Trigonal LaPd2In from first principles

LaPd2In was built from LaNi2Ga (R-3m) by replacing Ni by Pd, then replacing Ga by In.

Method
r2SCAN: meta-GGA DFT (our DFT code), gave the structure
HSE06: hybrid DFT (our DFT code), relaxed for itself
PBEsol: plane-wave DFT (our DFT code), relaxed for itself
LDA+SOC: all-electron DFT (FLEUR), at the r2SCAN geometry

Computing times, on virtual CPUs of a shared AMD EPYC server
Method | k-points | One run
r2SCAN (our DFT code) | 10×10×10 | 38 s on 1 CPU
r2SCAN (VASP) | 10×10×10 | not given
PBEsol (our DFT code) | 10×10×10 | 26 s on 1 CPU
LDA+SOC (FLEUR) | 10×10×10 | not given
MS2 (VASP) | 10×10×10 | not given
TM (VASP) | 10×10×10 | not given
HISS (our DFT code) | 8×8×8 | 38 s on 4 CPUs
HSE06 (our DFT code) | 8×8×8 | 36 s on 4 CPUs
PBEsol+DMFT (w2dynamics) | 10×10×10 | not given
One run is the wall time to compute the 4-atom cell from scratch, at fixed geometry with those k-points, plus any analysis of its bands, orbitals and charges, which differs between methods. DMFT's k-points and times are for primitive cells, which can have fewer atoms, and one run covers its bands and all the iterations of its loop.

The Fermi velocity is from interpolated bands, which at times puts it 10 to 20% too low. HSE06 tends to make a metal's bands too wide and its moments too large, so a GGA is often nearer to measurement. The density of states is a broadened average over interpolated bands, and can be 20% or more from the value at the Fermi level itself.

Structure
The crystal is trigonal (R-3m). Its primitive cell in POSCAR format:
LaPd2In
1.0
4.6666 0 0
-2.3333 -4.0414 0
0 2.6943 -4.7366
Pd In La
2 1 1
Direct
0.7883 0.5765 0.3648
0.2117 0.4235 0.6352
0.5 0 0.5
0 0 0

Properties
Formation energy (eV/atom): r2SCAN gives −0.838, HSE06 gives −0.962, PBEsol gives −0.758
Volume per atom (Å³): r2SCAN gives 22.33, HSE06 gives 22.37, PBEsol gives 21.54
Bulk modulus (GPa): HSE06 gives 78, PBEsol gives 83
Density of states at E_F (states/eV per atom): r2SCAN gives 0.51, HSE06 gives 0.44, PBEsol gives 0.53, LDA+SOC gives 0.54
Shear modulus (GPa): HSE06 gives 31, PBEsol gives 32
Debye temperature from elasticity (K): HSE06 gives 224, PBEsol gives 227
Highest phonon at Γ (cm⁻¹): r2SCAN gives 170, HSE06 gives 167, PBEsol gives 176
Mean Fermi velocity (10⁵ m/s): r2SCAN gives 5.9, HSE06 gives 6.7, PBEsol gives 5.6, LDA+SOC gives 5.4

It has no band gap in r2SCAN. It has none in HISS or HSE06 either. Dynamical mean-field theory (PBEsol+DMFT in w2dynamics; U = 5.1 eV and J = 0.7 eV on Pd d; no 4f states) describes the paramagnet at 600 K. Such results depend on U and J. The paramagnet is a Fermi liquid. It has a mass enhancement of 1.0 and no large unscreened d moment.

Stability
At 0 K, r2SCAN finds no imaginary vibration at the zone centre, though the machine-learned potential PET-OMAD-S finds a vibration that is very soft or unstable.